Relaxed structures from a DFT study of Ge on Se's site in ZnSe (F-43m)

They can include metastable forms and reference structures, such as a clean host or a free molecule. Learned potentials proposed many of the starting structures, and made any amorphous part.

A periodic cell (GeSe26Zn27, charge -2), relaxed in r2SCAN with forces of up to 0.15 eV/Å left:
54
Lattice="-8.4998 0 8.4998 0 8.4998 8.4998 -8.4998 8.4998 0" pbc="T T T"
Zn -5.66 2.846 2.835
Zn -8.514 5.698 2.848
Zn -11.308 8.49 2.843
Se -4.244 4.262 4.251
Se -7.073 7.078 4.254
Se -9.939 9.918 4.274
Zn -8.507 8.49 5.641
Zn -8.502 2.838 5.713
Zn -2.832 2.833 5.665
Zn -5.697 5.681 5.663
Zn -14.156 8.491 5.688
Se -7.052 4.255 7.078
Se -9.906 7.066 7.088
Se -4.24 7.086 7.073
Se -12.721 9.915 7.057
Se -7.082 9.915 7.073
Se -9.915 12.763 7.079
Zn -11.286 2.84 8.495
Zn -8.498 5.625 8.499
Zn -14.149 5.698 8.483
Zn -11.352 8.489 8.489
Zn -5.659 8.501 8.492
Zn -8.502 11.345 8.494
Zn -11.33 14.183 8.525
Zn -16.898 8.586 8.602
Zn -14.22 11.25 8.56
Se -9.922 4.258 9.945
Se -12.741 7.078 9.921
Se -7.08 7.071 9.916
Se -9.922 9.915 9.914
Se -4.238 9.913 9.918
Ge -15.58 9.97 9.911
Se -12.735 12.76 9.893
Se -7.081 12.76 9.916
Se -9.923 15.576 9.91
Zn -14.268 8.587 11.225
Zn -11.333 5.684 11.301
Zn -8.504 8.501 11.337
Zn -16.936 11.253 11.272
Zn -11.373 11.341 11.339
Zn -14.162 14.129 11.333
Se -12.758 9.891 12.738
Se -12.751 15.568 12.747
Se -9.922 7.085 12.757
Se -7.078 9.914 12.757
Se -9.909 12.727 12.751
Se -15.604 12.759 12.759
Zn -14.158 11.341 14.121
Zn -11.332 8.561 14.163
Zn -16.967 14.184 14.166
Zn -11.33 14.156 14.166
Se -9.905 9.887 15.593
Se -12.747 12.728 15.585
Se -15.586 15.578 15.576

A periodic cell (GeSe26Zn27), relaxed in r2SCAN:
54
Lattice="-8.4998 0 8.4998 0 8.4998 8.4998 -8.4998 8.4998 0" pbc="T T T"
Zn -2.783 0.016 2.797
Zn -2.831 5.648 2.836
Zn -5.696 8.484 2.848
Se -9.796 9.96 4.133
Se -4.242 4.203 4.249
Se -7.077 7.028 4.274
Zn -8.474 8.513 5.63
Zn -5.69 0.02 5.709
Zn -5.648 5.648 5.664
Zn -11.328 5.68 5.666
Zn -2.83 8.487 5.663
Zn -11.334 11.298 5.661
Zn -8.512 14.145 5.66
Se -7.146 4.297 7.055
Se -4.245 7.054 7.08
Se -9.953 7.163 7.059
Se -7.069 9.909 7.077
Se -9.918 12.699 7.075
Se -12.871 9.973 7.201
Zn -14.155 5.658 8.496
Zn -8.533 5.751 8.463
Zn -11.387 8.522 8.528
Zn -5.654 8.497 8.491
Zn -8.489 11.315 8.509
Zn -11.332 14.147 8.483
Zn -5.838 3.044 8.644
Se -9.917 4.278 9.858
Se -12.742 7.044 9.934
Se -7.077 7.092 9.917
Ge -15.568 9.732 9.901
Se -9.924 9.909 9.928
Se -4.234 9.912 9.903
Se -7.082 12.736 9.916
Se -9.925 15.538 9.897
Se -12.734 12.787 9.972
Zn -8.353 3.042 11.224
Zn -8.505 8.497 11.339
Zn -5.675 11.316 11.32
Zn -8.507 14.158 11.334
Zn -5.619 5.754 11.368
Zn -11.347 11.307 11.362
Se -9.914 7.051 12.747
Se -12.734 9.867 12.764
Se -7.091 9.911 12.756
Se -9.93 12.743 12.754
Se -15.5 12.789 12.777
Se -12.707 15.664 12.783
Zn -14.119 11.305 14.168
Zn -8.535 11.311 14.168
Se -9.921 9.866 15.564
Se -12.727 12.743 15.579
Se -15.585 15.524 15.558
Zn -11.311 11.303 16.963
Zn -16.974 16.981 16.987

A periodic cell (GeSe26Zn27, net moment 2 μB), relaxed in r2SCAN with forces of up to 0.10 eV/Å left:
54
Lattice="-8.4998 0 8.4998 0 8.4998 8.4998 -8.4998 8.4998 0" pbc="T T T"
Zn -8.488 5.699 2.827
Zn -0.035 2.851 2.857
Se -4.243 4.237 4.252
Se -7.059 7.085 4.257
Se -9.918 9.886 4.256
Zn -2.828 2.844 5.666
Zn -11.331 5.671 5.664
Zn -5.669 5.665 5.661
Zn -8.478 8.482 5.673
Zn -2.828 8.465 5.668
Se -7.095 4.246 7.072
Se -9.915 7.078 7.085
Se -4.249 7.06 7.091
Se -12.74 9.888 7.076
Se -7.079 9.911 7.085
Se -9.911 12.737 7.085
Zn -5.655 2.85 8.449
Zn -8.521 0.119 8.457
Zn -14.168 5.698 8.51
Zn -8.497 5.672 8.5
Zn -11.328 8.483 8.521
Zn -5.66 8.503 8.496
Zn -8.492 11.332 8.505
Zn -11.323 14.166 8.508
Se -9.917 4.24 9.906
Se -12.746 7.09 9.943
Se -7.08 7.079 9.915
Ge -15.559 9.856 9.934
Se -9.913 9.912 9.918
Se -4.247 9.913 9.915
Se -12.752 12.731 9.92
Se -7.079 12.752 9.918
Se -9.904 15.601 9.894
Zn -11.335 5.665 11.325
Zn -5.669 5.666 11.327
Zn -8.501 8.501 11.333
Zn -2.836 8.486 11.313
Zn -11.326 11.333 11.345
Zn -5.667 11.335 11.328
Zn -14.141 8.597 11.373
Se -9.905 7.06 12.746
Se -7.082 9.913 12.746
Se -9.91 12.77 12.734
Se -12.75 15.574 12.743
Se -12.695 9.922 12.803
Se -15.57 12.734 12.752
Zn -8.513 11.341 14.147
Zn -5.68 8.486 14.155
Zn -14.149 11.333 14.176
Zn -16.989 14.166 14.172
Se -9.963 9.933 15.532
Se -12.758 12.77 15.59
Se -15.596 15.595 15.585
Zn -11.344 11.341 16.985

A periodic cell (GeSe26Zn27, charge +2), relaxed in r2SCAN:
54
Lattice="-8.4998 0 8.4998 0 8.4998 8.4998 -8.4998 8.4998 0" pbc="T T T"
Zn -5.682 5.673 0.016
Zn -8.479 5.676 2.817
Zn -2.854 5.663 2.852
Zn -0.277 3.131 3.107
Se -7.067 7.093 4.246
Se -9.906 9.853 4.247
Se -4.248 4.217 4.252
Zn -5.646 5.663 5.648
Zn -11.334 5.682 5.661
Zn -2.835 8.411 5.663
Zn -8.456 8.487 5.714
Zn -11.332 11.329 5.669
Zn -5.646 11.316 5.731
Zn -8.517 14.158 5.687
Se -7.132 4.246 7.057
Se -4.256 7.049 7.098
Se -9.918 7.082 7.083
Se -12.757 9.852 7.095
Se -7.07 9.907 7.104
Se -9.908 12.713 7.091
Zn -5.397 3.127 8.227
Zn -8.492 5.71 8.504
Zn -11.288 8.488 8.542
Zn -5.66 8.492 8.501
Zn -8.48 11.327 8.518
Zn -2.899 11.322 8.477
Zn -11.3 14.166 8.482
Se -9.942 4.248 9.862
Se -12.759 7.096 9.929
Se -7.084 7.086 9.914
Ge -15.555 9.467 9.901
Se -9.895 9.909 9.925
Se -4.263 9.912 9.91
Se -7.079 12.752 9.918
Se -9.889 15.611 9.899
Se -12.718 12.747 9.968
Zn -5.678 5.711 11.32
Zn -8.498 8.492 11.335
Zn -2.872 8.491 11.29
Zn -5.676 11.332 11.321
Zn -11.269 11.316 11.352
Zn -14.014 8.546 11.498
Se -9.902 7.049 12.739
Se -7.087 9.912 12.733
Se -9.906 12.792 12.736
Se -12.747 15.581 12.744
Se -12.662 9.952 12.837
Se -15.527 12.744 12.776
Zn -5.703 8.489 14.117
Zn -8.517 11.323 14.098
Se -10.013 9.962 15.482
Se -12.759 12.792 15.589
Se -15.593 15.595 15.588
Zn -8.649 8.578 16.821

A periodic cell (GeSe26Zn27, charge -1, net moment 1 μB), relaxed in r2SCAN:
54
Lattice="-8.4998 0 8.4998 0 8.4998 8.4998 -8.4998 8.4998 0" pbc="T T T"
Zn -8.512 5.678 2.841
Zn -11.296 8.505 2.824
Se -9.871 9.946 4.207
Se -4.243 4.236 4.252
Se -7.081 7.052 4.266
Zn -8.495 8.504 5.637
Zn -11.329 5.665 5.667
Zn -5.673 5.668 5.664
Zn -14.168 8.505 5.694
Zn -11.333 11.304 5.662
Se -7.105 4.275 7.065
Se -9.927 7.107 7.073
Se -4.246 7.072 7.08
Se -12.79 9.946 7.124
Se -7.078 9.914 7.077
Se -9.92 12.732 7.077
Zn -14.151 5.677 8.489
Zn -8.515 5.689 8.485
Zn -16.934 8.526 8.538
Zn -11.364 8.504 8.505
Zn -5.659 8.503 8.493
Zn -8.495 11.335 8.501
Zn -11.334 14.164 8.505
Zn -5.781 2.908 8.598
Se -9.922 4.267 9.9
Se -12.737 7.059 9.924
Se -7.079 7.085 9.916
Ge -15.582 9.843 9.915
Se -9.921 9.915 9.919
Se -4.238 9.914 9.913
Se -12.736 12.768 9.938
Se -7.081 12.75 9.916
Se -9.927 15.556 9.906
Zn -8.377 2.907 11.234
Zn -11.331 5.667 11.319
Zn -14.226 8.529 11.291
Zn -8.503 8.502 11.336
Zn -5.667 11.335 11.328
Zn -14.143 14.194 11.35
Zn -11.356 11.32 11.354
Se -9.917 7.073 12.75
Se -12.744 9.879 12.755
Se -7.083 9.914 12.755
Se -9.92 12.735 12.755
Se -15.55 12.776 12.769
Se -12.728 15.609 12.763
Zn -14.139 11.32 14.147
Zn -11.331 8.524 14.166
Zn -8.52 11.319 14.189
Zn -16.994 14.165 14.162
Se -9.915 9.876 15.58
Se -12.736 12.734 15.58
Se -15.581 15.549 15.561
Zn -11.302 11.319 16.98

A periodic cell (GeSe26Zn27, charge +1, net moment 1 μB), relaxed in r2SCAN with forces of up to 0.11 eV/Å left:
54
Lattice="-8.4998 0 8.4998 0 8.4998 8.4998 -8.4998 8.4998 0" pbc="T T T"
Zn -5.666 5.666 0.007
Zn -8.487 5.689 2.821
Zn -2.84 5.659 2.835
Zn -0.266 3.116 3.102
Se -4.245 4.224 4.247
Se -7.065 7.079 4.255
Se -9.921 9.866 4.263
Zn -2.853 2.839 5.689
Zn -11.325 5.672 5.658
Zn -5.649 5.67 5.65
Zn -2.826 8.444 5.661
Zn -8.455 8.48 5.695
Zn -5.629 11.295 5.705
Zn -8.502 14.161 5.676
Se -7.114 4.273 7.052
Se -9.924 7.092 7.081
Se -4.246 7.057 7.088
Se -12.787 9.891 7.124
Se -7.074 9.909 7.099
Se -9.909 12.725 7.085
Zn -5.643 2.982 8.449
Zn -8.485 5.71 8.486
Zn -11.32 8.493 8.527
Zn -5.657 8.49 8.496
Zn -8.49 11.329 8.515
Zn -2.869 11.3 8.464
Zn -11.313 14.17 8.489
Ge -15.364 9.652 9.721
Se -9.926 4.24 9.858
Se -12.747 7.075 9.928
Se -7.082 7.088 9.919
Se -9.912 9.913 9.923
Se -4.259 9.912 9.911
Se -12.73 12.759 9.943
Se -7.081 12.751 9.917
Se -9.906 15.594 9.898
Zn -5.651 5.708 11.318
Zn -8.5 8.506 11.334
Zn -2.856 8.486 11.29
Zn -11.31 11.331 11.348
Zn -5.679 11.332 11.325
Zn -14.104 8.544 11.422
Se -9.901 7.049 12.738
Se -7.086 9.914 12.747
Se -9.908 12.774 12.735
Se -12.686 9.916 12.8
Se -15.52 12.739 12.766
Se -12.744 15.591 12.755
Zn -8.513 11.337 14.136
Zn -5.688 8.496 14.15
Se -9.965 9.925 15.515
Se -12.748 12.767 15.582
Se -15.585 15.577 15.583
Zn -8.574 8.562 16.914

A periodic cell (GeSe26Zn27, charge +1, net moment 3 μB), relaxed in r2SCAN with forces of up to 0.17 eV/Å left:
54
Lattice="-8.4998 0 8.4998 0 8.4998 8.4998 -8.4998 8.4998 0" pbc="T T T"
Zn -2.839 5.682 2.847
Zn -0.067 2.899 2.899
Zn -5.589 8.427 2.904
Se -4.252 4.247 4.242
Se -7.1 7.077 4.252
Se -9.928 9.899 4.266
Zn -2.835 2.868 5.668
Zn -11.33 5.672 5.663
Zn -5.647 5.68 5.66
Zn -0.014 5.679 5.67
Zn -8.495 8.506 5.69
Zn -5.668 11.331 5.681
Se -7.09 4.258 7.072
Se -9.912 7.075 7.082
Se -4.248 7.088 7.085
Se -12.735 9.896 7.073
Se -7.079 9.913 7.088
Se -9.906 12.746 7.088
Zn -5.589 2.909 8.425
Zn -0.072 8.427 8.424
Zn -8.493 5.684 8.503
Zn -2.826 5.679 8.479
Zn -11.305 8.507 8.5
Zn -5.668 8.504 8.505
Zn -8.493 11.33 8.503
Zn -2.846 11.332 8.502
Zn -5.666 14.143 8.499
Se -9.926 4.257 9.906
Se -12.745 7.077 9.891
Se -7.08 7.081 9.917
Se -9.907 9.914 9.918
Se -4.249 9.913 9.916
Ge -15.588 9.951 9.917
Se -7.081 12.742 9.917
Se -12.734 12.757 9.929
Se -9.918 15.574 9.938
Zn -5.669 5.685 11.329
Zn -8.493 8.504 11.328
Zn -2.854 8.506 11.332
Zn -11.313 11.332 11.329
Zn -5.668 11.331 11.327
Zn -8.494 14.146 11.331
Se -9.91 7.084 12.746
Se -7.081 9.914 12.744
Se -12.743 9.931 12.751
Se -9.915 12.745 12.754
Se -15.57 12.755 12.761
Se -12.748 15.577 12.751
Zn -5.667 8.507 14.142
Zn -11.331 8.497 14.162
Zn -8.492 11.333 14.152
Se -9.919 9.929 15.578
Se -12.742 12.745 15.577
Se -15.558 15.575 15.581

A periodic cell (GeSe26Zn27, charge +2), relaxed in r2SCAN:
54
Lattice="-8.4998 0 8.4998 0 8.4998 8.4998 -8.4998 8.4998 0" pbc="T T T"
Zn -2.906 5.617 2.797
Zn -8.438 5.763 2.763
Zn -5.423 8.218 3.125
Zn -0.389 3.086 3.163
Se -4.306 4.2 4.246
Se -7.066 7.037 4.371
Se -10.001 9.875 4.371
Zn -8.47 2.873 5.626
Zn -0.055 5.604 5.571
Zn -2.834 8.413 5.606
Zn -11.315 5.711 5.673
Zn -5.708 11.362 5.707
Zn -2.977 2.856 5.764
Zn -5.623 5.55 5.777
Zn -8.496 8.504 5.754
Se -9.912 7.066 7.146
Se -4.244 7.077 7.076
Se -7.067 9.921 7.097
Se -9.93 12.724 7.058
Se -12.946 9.847 7.158
Se -7.041 4.045 7.264
Zn -2.922 11.286 8.441
Zn -5.743 14.117 8.444
Zn -8.488 5.622 8.542
Zn -2.637 5.838 8.45
Zn -11.361 8.505 8.521
Zn -5.673 8.492 8.5
Ge -15.069 10.347 8.464
Zn -8.51 11.334 8.487
Se -9.707 15.795 9.829
Se -9.982 4.188 9.871
Se -12.816 7.045 9.875
Se -7.086 7.069 9.905
Se -9.932 9.921 9.904
Se -4.268 9.899 9.905
Se -7.102 12.735 9.904
Se -12.572 12.921 9.927
Zn -13.846 10.898 10.47
Zn -5.582 5.754 11.284
Zn -8.51 8.499 11.299
Zn -2.792 8.524 11.258
Zn -5.716 11.294 11.309
Zn -11.089 11.554 11.285
Se -15.537 12.708 12.646
Se -9.956 7.032 12.661
Se -7.108 9.885 12.735
Se -12.734 10.045 12.663
Se -12.67 15.602 12.711
Se -9.796 12.884 12.779
Zn -5.668 8.425 14.057
Se -10.03 9.962 15.41
Se -15.593 15.469 15.432
Se -12.756 12.772 15.547
Zn -8.425 8.619 16.624

A periodic cell (GeSe26Zn27, charge +1, net moment 1 μB), relaxed in r2SCAN with forces of up to 0.17 eV/Å left:
54
Lattice="-8.4998 0 8.4998 0 8.4998 8.4998 -8.4998 8.4998 0" pbc="T T T"
Zn -5.669 5.678 0.011
Zn -8.488 5.681 2.825
Zn -2.843 5.662 2.845
Zn -0.102 3.028 2.932
Se -9.872 9.88 4.213
Se -4.242 4.213 4.25
Se -7.063 7.066 4.259
Zn -11.332 5.677 5.661
Zn -5.648 5.659 5.656
Zn -2.829 8.445 5.667
Zn -8.455 8.484 5.682
Zn -11.331 11.33 5.67
Zn -5.629 11.309 5.696
Zn -8.507 14.16 5.678
Se -7.133 4.264 7.052
Se -4.248 7.049 7.092
Se -9.929 7.106 7.074
Se -12.793 9.891 7.129
Se -7.07 9.909 7.092
Se -9.91 12.713 7.084
Zn -5.615 3.018 8.418
Zn -8.502 5.714 8.489
Zn -11.325 8.491 8.54
Zn -5.657 8.495 8.495
Zn -8.484 11.323 8.513
Zn -2.86 11.314 8.464
Zn -11.314 14.162 8.489
Se -9.931 4.253 9.864
Se -12.751 7.079 9.939
Se -7.081 7.084 9.915
Ge -15.541 9.744 9.897
Se -9.909 9.911 9.925
Se -4.252 9.914 9.906
Se -7.08 12.748 9.917
Se -9.905 15.583 9.896
Se -12.733 12.751 9.956
Zn -5.657 5.709 11.333
Zn -8.501 8.497 11.335
Zn -2.842 8.489 11.289
Zn -5.675 11.327 11.321
Zn -14.121 8.554 11.408
Zn -11.311 11.315 11.359
Se -9.903 7.049 12.743
Se -7.089 9.914 12.742
Se -9.915 12.772 12.738
Se -12.691 9.908 12.804
Se -15.527 12.747 12.767
Se -12.738 15.604 12.755
Zn -8.531 11.321 14.131
Zn -5.699 8.494 14.15
Se -9.966 9.916 15.524
Se -12.751 12.772 15.585
Se -15.591 15.577 15.582
Zn -8.549 8.57 16.929

A periodic cell (GeSe63Zn64, charge -2), relaxed in r2SCAN:
128
Lattice="-11.333 0 11.333 0 11.333 11.333 -11.333 11.333 0" pbc="T T T"
Zn -5.65 2.829 2.829
Zn -8.504 5.684 2.829
Zn -11.341 8.537 2.841
Zn -14.129 11.325 2.84
Se -4.252 4.253 4.254
Se -7.081 7.084 4.252
Se -9.907 9.893 4.271
Se -12.78 12.756 4.28
Zn -11.34 11.325 5.629
Zn -8.503 2.828 5.683
Zn -11.341 5.668 5.675
Zn -5.67 5.669 5.663
Zn -8.521 8.502 5.666
Zn -16.995 11.321 5.671
Zn -14.169 14.155 5.669
Se -7.078 4.253 7.081
Se -9.92 7.08 7.084
Se -4.25 7.085 7.083
Se -12.752 9.907 7.085
Se -7.081 9.914 7.08
Se -15.582 12.74 7.083
Se -9.918 12.745 7.069
Se -12.753 15.587 7.086
Zn -11.334 2.834 8.544
Zn -8.517 5.669 8.5
Zn -11.342 8.49 8.497
Zn -5.67 8.51 8.502
Zn -19.826 11.325 8.537
Zn -14.17 11.321 8.495
Zn -8.505 11.337 8.483
Zn -16.996 14.155 8.496
Zn -11.329 14.162 8.483
Zn -14.163 17.002 8.502
Se -9.898 4.269 9.894
Se -12.748 7.074 9.917
Se -7.078 7.085 9.911
Se -15.579 9.906 9.913
Se -9.914 9.909 9.914
Se -4.248 9.914 9.914
Se -12.752 12.748 9.913
Se -7.08 12.743 9.914
Se -18.384 12.755 9.886
Se -15.579 15.586 9.912
Se -9.919 15.582 9.913
Se -12.751 18.416 9.914
Zn -14.122 2.835 11.331
Zn -11.335 5.62 11.331
Zn -16.991 5.668 11.325
Zn -19.825 8.536 11.325
Zn -14.168 8.489 11.324
Zn -8.504 8.483 11.338
Zn -17.035 11.324 11.325
Zn -11.337 11.328 11.328
Zn -5.651 11.337 11.338
Zn -14.182 14.162 11.337
Zn -8.495 14.171 11.328
Zn -16.999 17.003 11.349
Zn -11.328 17.017 11.338
Zn -22.576 11.413 11.425
Zn -19.902 14.08 11.406
Zn -14.167 19.835 11.351
Se -15.582 7.08 12.746
Se -7.08 9.909 12.749
Se -15.596 12.745 12.748
Se -9.916 12.747 12.75
Ge -21.251 12.77 12.747
Se -18.391 15.604 12.735
Se -12.752 15.582 12.746
Se -12.773 21.224 12.741
Se -12.773 4.27 12.767
Se -9.916 7.065 12.75
Se -18.394 9.892 12.758
Se -12.751 9.909 12.752
Se -4.235 12.745 12.752
Se -7.08 15.582 12.753
Se -15.583 18.413 12.755
Se -9.916 18.428 12.75
Zn -14.167 5.669 14.15
Zn -16.999 8.502 14.146
Zn -19.925 11.415 14.072
Zn -22.594 14.082 14.094
Zn -11.328 8.483 14.162
Zn -14.182 11.337 14.161
Zn -8.495 11.328 14.171
Zn -17.042 14.168 14.169
Zn -11.338 14.171 14.171
Zn -19.83 16.955 14.169
Zn -14.174 17.002 14.175
Zn -16.997 19.823 14.176
Se -12.754 7.085 15.588
Se -15.585 9.914 15.585
Se -9.917 9.909 15.586
Se -18.402 12.732 15.597
Se -12.751 12.743 15.586
Se -7.079 12.748 15.587
Se -21.265 15.603 15.607
Se -15.582 15.576 15.583
Se -9.912 15.582 15.587
Se -18.415 18.408 15.584
Se -12.751 18.407 15.586
Se -15.584 21.24 15.587
Zn -14.164 8.51 16.997
Zn -11.328 11.337 17.016
Zn -17.002 11.36 16.996
Zn -19.83 14.168 16.956
Zn -14.171 14.173 17.006
Zn -22.649 17.002 16.999
Zn -17 16.992 16.998
Zn -19.823 19.823 17.002
Zn -14.167 19.826 17.002
Se -12.752 9.914 18.418
Se -9.914 12.745 18.431
Se -15.583 12.752 18.416
Se -18.416 15.577 18.417
Se -12.747 15.576 18.418
Se -21.245 18.413 18.416
Se -15.581 18.402 18.417
Se -18.411 21.24 18.415
Zn -14.164 11.36 19.835
Zn -16.993 14.174 19.828
Zn -19.824 17.002 19.824
Zn -14.163 16.991 19.835
Zn -22.647 19.835 19.832
Zn -16.997 19.826 19.831
Se -12.765 12.731 21.235
Se -18.412 18.407 21.247
Se -21.258 21.224 21.227
Se -15.582 15.576 21.251

A periodic cell (GeSe63Zn64, net moment 2 μB), relaxed in r2SCAN:
128
Lattice="-11.333 0 11.333 0 11.333 11.333 -11.333 11.333 0" pbc="T T T"
Zn -8.502 5.677 2.831
Zn -2.839 5.668 2.833
Zn -11.323 8.534 2.828
Zn -5.663 8.498 2.835
Zn -0.038 2.851 2.856
Se -4.248 4.239 4.248
Se -7.078 7.078 4.254
Se -9.885 9.912 4.258
Se -12.749 12.722 4.252
Zn -11.333 5.68 5.654
Zn -5.665 5.663 5.666
Zn -14.164 8.503 5.662
Zn -8.495 8.494 5.672
Zn -2.829 8.488 5.665
Zn -11.308 11.313 5.667
Zn -5.631 11.312 5.701
Zn -14.165 14.163 5.666
Zn -8.48 14.16 5.679
Zn -11.331 16.997 5.67
Se -7.083 4.24 7.083
Se -9.919 7.079 7.085
Se -4.248 7.073 7.084
Se -12.748 9.915 7.083
Se -7.077 9.903 7.091
Se -15.583 12.737 7.082
Se -9.915 12.748 7.086
Se -12.747 15.573 7.084
Zn -8.498 5.671 8.489
Zn -17.003 8.503 8.501
Zn -11.333 8.501 8.499
Zn -5.667 8.488 8.503
Zn -14.162 11.329 8.505
Zn -8.494 11.334 8.497
Zn -2.864 11.313 8.467
Zn -17 14.163 8.499
Zn -11.328 14.165 8.504
Zn -14.164 16.997 8.501
Se -9.933 4.253 9.895
Se -12.753 7.082 9.914
Se -7.086 7.071 9.921
Se -15.585 9.916 9.919
Se -9.914 9.915 9.914
Se -4.254 9.906 9.914
Se -18.415 12.723 9.914
Se -12.747 12.746 9.919
Se -7.081 12.75 9.913
Se -15.582 15.573 9.918
Se -9.915 15.584 9.919
Se -12.75 18.414 9.915
Zn -11.373 0.129 11.27
Zn -8.494 2.849 11.279
Zn -17.01 5.68 11.332
Zn -11.336 5.672 11.329
Zn -19.836 8.535 11.344
Zn -14.167 8.502 11.333
Zn -8.5 8.501 11.331
Zn -2.828 8.505 11.333
Zn -11.331 11.333 11.334
Zn -5.665 11.336 11.326
Zn -14.162 14.165 11.337
Zn -8.498 14.169 11.332
Zn -2.851 14.168 11.315
Zn -16.999 16.994 11.335
Zn -11.329 17.009 11.336
Zn -17.003 11.314 11.359
Se -12.759 4.246 12.737
Se -15.58 7.079 12.747
Se -9.916 7.076 12.749
Se -7.082 9.916 12.746
Se -9.916 12.75 12.749
Se -4.252 12.749 12.748
Se -12.746 15.584 12.75
Se -7.086 15.586 12.749
Se -15.583 18.413 12.749
Se -9.916 18.427 12.749
Se -12.731 21.269 12.718
Se -18.418 9.921 12.785
Se -12.752 9.916 12.752
Ge -21.233 12.661 12.763
Se -15.581 12.748 12.75
Se -18.421 15.561 12.752
Zn -2.831 11.318 14.141
Zn -8.5 5.664 14.163
Zn -11.334 8.502 14.165
Zn -5.669 8.501 14.164
Zn -14.17 11.334 14.171
Zn -8.502 11.334 14.163
Zn -19.797 11.435 14.222
Zn -16.991 14.16 14.182
Zn -11.334 14.169 14.167
Zn -5.671 14.167 14.161
Zn -14.158 17.01 14.165
Se -12.743 7.07 15.579
Se -15.575 9.903 15.588
Se -9.919 9.915 15.583
Se -12.752 12.75 15.584
Se -7.085 12.747 15.58
Se -21.239 15.569 15.586
Se -15.575 15.594 15.579
Se -9.916 15.585 15.579
Se -18.415 18.409 15.581
Se -12.743 18.432 15.572
Se -15.581 21.248 15.577
Se -18.339 12.755 15.66
Zn -8.5 8.5 16.995
Zn -11.338 11.335 16.999
Zn -5.671 11.33 16.992
Zn -14.169 14.172 16.997
Zn -8.504 14.168 16.993
Zn -16.997 17.001 17.001
Se -12.751 9.905 18.41
Se -9.916 12.748 18.411
Se -15.58 12.758 18.418
Se -18.418 15.595 18.427
Se -12.752 15.598 18.399
Se -21.247 18.414 18.415
Se -15.584 18.421 18.415
Se -18.419 21.247 18.413
Zn -11.333 8.503 19.833
Zn -8.52 11.317 19.829
Zn -16.999 14.172 19.831
Zn -11.351 14.169 19.808
Zn -19.833 17.011 19.842
Zn -14.17 17.003 19.828
Se -12.825 12.771 21.17
Se -15.595 15.597 21.249
Se -18.425 18.433 21.257
Se -21.273 21.261 21.256

A periodic cell (GeSe63Zn64, charge +2), relaxed in r2SCAN:
128
Lattice="-11.333 0 11.333 0 11.333 11.333 -11.333 11.333 0" pbc="T T T"
Zn -2.907 5.655 2.841
Zn -5.693 8.437 2.837
Zn -11.314 8.559 2.767
Zn -8.228 11.031 3.137
Zn -0.357 3.125 3.17
Se -4.285 4.224 4.276
Se -7.113 7.058 4.274
Se -9.932 9.898 4.324
Se -12.797 12.72 4.33
Zn -5.652 0.014 5.645
Zn -2.864 8.466 5.637
Zn -5.699 5.643 5.696
Zn -11.307 5.701 5.659
Zn -0.036 5.671 5.656
Zn -14.146 8.531 5.67
Zn -5.613 11.271 5.678
Zn -8.537 14.196 5.734
Zn -8.505 8.425 5.755
Zn -11.329 11.346 5.757
Zn -14.26 14.16 5.76
Se -7.128 4.209 7.104
Se -4.272 7.068 7.079
Se -12.747 9.916 7.135
Se -7.091 9.926 7.079
Se -9.908 12.762 7.121
Se -12.757 15.572 7.082
Se -9.905 7.015 7.191
Se -15.663 12.742 7.18
Zn -0.061 8.422 8.41
Zn -2.905 11.288 8.416
Zn -14.157 5.676 8.507
Zn -2.846 5.665 8.493
Zn -16.995 8.508 8.508
Zn -11.334 8.485 8.547
Zn -5.669 8.496 8.498
Zn -14.18 11.333 8.542
Zn -8.492 11.334 8.534
Zn -11.345 14.183 8.528
Zn -5.685 14.17 8.488
Zn -8.513 16.998 8.488
Zn -5.76 2.861 8.583
Zn -8.464 5.574 8.603
Se -7.085 7.082 9.935
Se -9.913 9.918 9.929
Se -4.258 9.912 9.908
Se -12.747 12.748 9.927
Se -7.077 12.756 9.918
Se -15.585 15.568 9.923
Se -9.914 15.589 9.916
Se -12.765 18.407 9.908
Se -12.731 7.043 9.961
Se -15.607 9.923 9.956
Se -18.607 12.687 10.001
Se -9.902 4.04 10.085
Zn -5.507 5.812 11.284
Zn -14.17 8.488 11.349
Zn -8.499 8.517 11.346
Zn -2.718 8.621 11.319
Zn -11.331 11.335 11.345
Zn -5.674 11.327 11.324
Ge -20.731 13.183 11.304
Zn -2.913 14.119 11.29
Zn -14.141 14.175 11.336
Zn -8.509 14.163 11.332
Zn -11.339 17.002 11.319
Zn -5.697 16.979 11.315
Zn -8.555 19.771 11.286
Zn -11.317 5.623 11.381
Zn -17.026 11.34 11.361
Se -12.813 4.214 12.726
Se -15.613 7.062 12.738
Se -9.913 7.079 12.75
Se -18.453 9.873 12.723
Se -12.759 9.91 12.748
Se -15.585 12.763 12.745
Se -7.096 15.576 12.747
Se -12.576 21.431 12.659
Se -7.077 9.917 12.753
Se -9.918 12.748 12.75
Se -4.274 12.741 12.755
Se -12.744 15.596 12.751
Se -18.232 15.779 12.839
Se -9.926 18.404 12.752
Se -15.47 18.529 12.75
Zn -19.539 13.796 13.311
Zn -2.801 11.342 14.102
Zn -16.733 14.377 14.146
Zn -8.412 5.804 14.173
Zn -11.347 8.498 14.159
Zn -5.622 8.55 14.164
Zn -14.162 11.335 14.155
Zn -8.506 11.331 14.16
Zn -11.331 14.171 14.157
Zn -5.701 14.161 14.169
Zn -8.513 16.979 14.166
Zn -14.086 17.081 14.161
Se -12.775 7.054 15.549
Se -15.605 9.893 15.535
Se -18.411 12.881 15.501
Se -21.197 15.588 15.531
Se -9.928 9.905 15.566
Se -12.752 12.745 15.566
Se -7.098 12.741 15.587
Se -9.927 15.58 15.588
Se -18.361 18.486 15.617
Se -12.687 18.497 15.579
Se -15.526 21.29 15.57
Se -15.455 15.689 15.661
Zn -8.509 8.52 16.989
Zn -11.349 11.318 16.974
Zn -8.54 14.135 16.993
Zn -14.102 14.171 17.011
Zn -16.973 17.054 17.024
Se -12.785 9.889 18.364
Se -9.947 12.722 18.412
Se -15.612 12.771 18.362
Se -18.408 15.606 18.397
Se -12.726 15.623 18.412
Se -21.252 18.383 18.364
Se -15.55 18.45 18.437
Se -18.379 21.231 18.38
Zn -8.513 11.246 19.741
Zn -11.361 14.182 19.801
Se -12.867 12.768 21.121
Se -21.254 21.131 21.124
Se -15.601 15.588 21.226
Se -18.419 18.407 21.23
Zn -11.24 11.444 22.324
